Relaxed structures: CeCoGe

Films of CeCoGe with (100) faces were cut to different thicknesses. Each has the bulk's composition, and bare surfaces. The in-plane lattice was held at the bulk's, and all atoms relaxed.

CeCoGe (P4/nmm), spin-polarized, relaxed in PBEsol:
{"group": "P4/nmm", "origin": 2, "cell": {"a": 4.096, "c": 6.563}, "sites": [["Ce", "2c", 0.25, 0.25, 0.6888], ["Co", "2a", 0.25, 0.75, 0], ["Ge", "2c", 0.25, 0.25, 0.1949]]}

The (100) surface of CeCoGe (P4/nmm), 4.1 Å film, spin-polarized, relaxed in PBEsol (doubtful):
6
Lattice="4.096 0 0 0 6.563 0 0 0 15.0481" pbc="T T F"
Ge 0 1.486 6.456
Ce 0 4.61 6.471
Co 2.048 0.517 7.055
Co 0 6.046 7.993
Ce 2.048 1.953 8.577
Ge 2.048 5.077 8.592

The (100) surface of CeCoGe (P4/nmm), 6.1 Å film, spin-polarized, relaxed in PBEsol:
9
Lattice="4.096 0 0 0 6.563 0 0 0 17.0961" pbc="T T F"
Ce 0 4.794 6.35
Ge 0 1.224 6.496
Co 2.048 0.072 6.848
Ce 2.048 1.972 8.548
Ge 2.048 4.992 8.548
Co 0 6.345 8.548
Co 2.048 0.072 10.248
Ge 0 1.224 10.6
Ce 0 4.794 10.746
